Relaxed structures: Y3In3ZrTe8

In Y3In3ZrTe8, every In atom was replaced by Ag or Tl. Each began in the structure of Y3In3ZrTe8, and the atoms and the lattice relaxed within its symmetry.

Y3In3ZrTe8 (R-3m), relaxed in rMS-RPBEl (VASP):
{"group": "R-3m", "cell": {"a": 8.686, "c": 24.354}, "sites": [["In", "9e", 0, 0.5, 0], ["Te", "6c", 0, 0, 0.2407], ["Te", "18h", 0.0157, 0.5079, 0.2383], ["Y", "9d", 0, 0.5, 0.5], ["Zr", "3b", 0, 0, 0.5]]}

Y3Ag3ZrTe8 (R-3m), unstable to distortion according to a learned potential, relaxed in PBEsol (our DFT code):
{"group": "R-3m", "cell": {"a": 8.514, "c": 20.861}, "sites": [["Ag", "9e", 0, 0.5, 0], ["Te", "6c", 0, 0, 0.2546], ["Te", "18h", 0.0126, 0.5063, 0.2495], ["Y", "9d", 0, 0.5, 0.5], ["Zr", "3b", 0, 0, 0.5]]}

Y3Ag3ZrTe8 (R-3m), unstable to distortion according to a learned potential, relaxed in rMS-RPBEl (VASP):
{"group": "R-3m", "cell": {"a": 8.674, "c": 21.302}, "sites": [["Ag", "9e", 0, 0.5, 0], ["Te", "6c", 0, 0, 0.2533], ["Te", "18h", 0.0153, 0.5076, 0.2482], ["Y", "9d", 0, 0.5, 0.5], ["Zr", "3b", 0, 0, 0.5]]}

Y3Tl3ZrTe8 (R-3m), relaxed in PBEsol (our DFT code):
{"group": "R-3m", "cell": {"a": 8.534, "c": 24.223}, "sites": [["Te", "6c", 0, 0, 0.2401], ["Te", "18h", 0.013, 0.5065, 0.2378], ["Tl", "9e", 0, 0.5, 0], ["Y", "9d", 0, 0.5, 0.5], ["Zr", "3b", 0, 0, 0.5]]}

Y3Tl3ZrTe8 (R-3m), relaxed in rMS-RPBEl (VASP):
{"group": "R-3m", "cell": {"a": 8.762, "c": 24.918}, "sites": [["Te", "6c", 0, 0, 0.238], ["Te", "18h", 0.0151, 0.5075, 0.2355], ["Tl", "9e", 0, 0.5, 0], ["Y", "9d", 0, 0.5, 0.5], ["Zr", "3b", 0, 0, 0.5]]}

Y3Ag3ZrTe8 (R-3m), held on the lattice of Y3In3ZrTe8, relaxed in r2SCAN (our DFT code):
{"group": "R-3m", "cell": {"a": 8.663, "c": 24.171}, "sites": [["Ag", "9e", 0, 0.5, 0], ["Te", "6c", 0, 0, 0.2478], ["Te", "18h", 0.0168, 0.5084, 0.2405], ["Y", "9d", 0, 0.5, 0.5], ["Zr", "3b", 0, 0, 0.5]]}

Y3Ag3ZrTe8 (R-3m), held on the lattice of Y3In3ZrTe8, relaxed in PBEsol (our DFT code):
{"group": "R-3m", "cell": {"a": 8.461, "c": 23.782}, "sites": [["Ag", "9e", 0, 0.5, 0], ["Te", "6c", 0, 0, 0.2522], ["Te", "18h", 0.017, 0.5085, 0.2425], ["Y", "9d", 0, 0.5, 0.5], ["Zr", "3b", 0, 0, 0.5]]}

Y3Ag3ZrTe8 (R-3m), held on the lattice of Y3In3ZrTe8, relaxed in rMS-RPBEl (VASP):
{"group": "R-3m", "cell": {"a": 8.686, "c": 24.352}, "sites": [["Ag", "9e", 0, 0.5, 0], ["Te", "6c", 0, 0, 0.2483], ["Te", "18h", 0.0183, 0.5092, 0.24], ["Y", "9d", 0, 0.5, 0.5], ["Zr", "3b", 0, 0, 0.5]]}
